Hexagonal EuMg5 from first principles

This crystal was derived from SrMg5 (P6/mmm) by replacing Sr by Eu.

How was it computed?
PBEsol: plane-wave DFT (our DFT code), gave the structure
HSE06: hybrid DFT (our DFT code), relaxed for itself
LDA+U: plane-wave DFT (VASP; U = 6 eV on Eu f), relaxed for itself

Computing times, on virtual CPUs of a shared Intel Xeon server
Method | k-points | One run
PBEsol (our DFT code) | 7×7×8 | 3.6 min on 1 CPU
LDA+U (VASP) | 7×7×8 | not given
r2SCAN (our DFT code) | 7×7×8 | 81 s on 2 CPUs
HSE12s (our DFT code) | 6×6×7 | 3.6 min on 8 CPUs
HSE06 (our DFT code) | 6×6×7 | 2.3 min on 8 CPUs
One run is the wall time to compute the 6-atom cell from scratch, at fixed geometry with those k-points, plus any analysis of its bands, orbitals and charges, which differs between methods.

PBEsol: This metal's shear constants change too much with the k-mesh or smearing to give. PBEsol: Without U the 4f levels lie too near the Fermi level. HSE06: An open 4f shell can settle in one of several states, which need not be the lowest. LDA+U: An open 4f shell can settle in one of several states. HSE06 tends to make a metal's bands too wide and its moments too large, so a GGA is often nearer to measurement. The density of states is a broadened average over interpolated bands, and can be 20% or more from the value at the Fermi level itself. Bulk EuMg5 was computed with parallel spins. At its relaxed geometry under PBEsol, the lower of two antiparallel starts ends within 15 meV per magnetic atom, so the true order is left open.

What does the calculation predict?
Property | PBEsol | HSE06 | LDA+U
Formation energy (eV/atom) | −0.040 | −0.057 | n/a
Spin moment per atom (μB) | 1.20 | 1.21 | 1.21
Volume per atom (Å³) | 26.28 | 27.65 | 25.70
Bulk modulus (GPa) | 32 | 30 | n/a
Density of states at E_F (states/eV per atom) | 1.20 | 0.52 | 0.57
Highest phonon at Γ (cm⁻¹) | 306 | 282 | n/a

It has no band gap in PBEsol, and the states at the Fermi level are mainly Eu f. It has none in HSE12s or HSE06 either. In VASP, PBEsol gives a density of states at E_F of 1.35 states/eV per atom.

What is known of its stability?
At 0 K, PBEsol finds a vibration that is very soft or unstable, though r2SCAN in our DFT code finds no imaginary vibration at the zone centre.

Where are the atoms?
The crystal is hexagonal, P6/mmm (No. 191), with a = 6.044 Å, c = 4.984 Å. Its sites are Mg 2c (1/3, 2/3, 0), 3g (0, 1/2, 1/2); Eu 1a (0, 0, 0).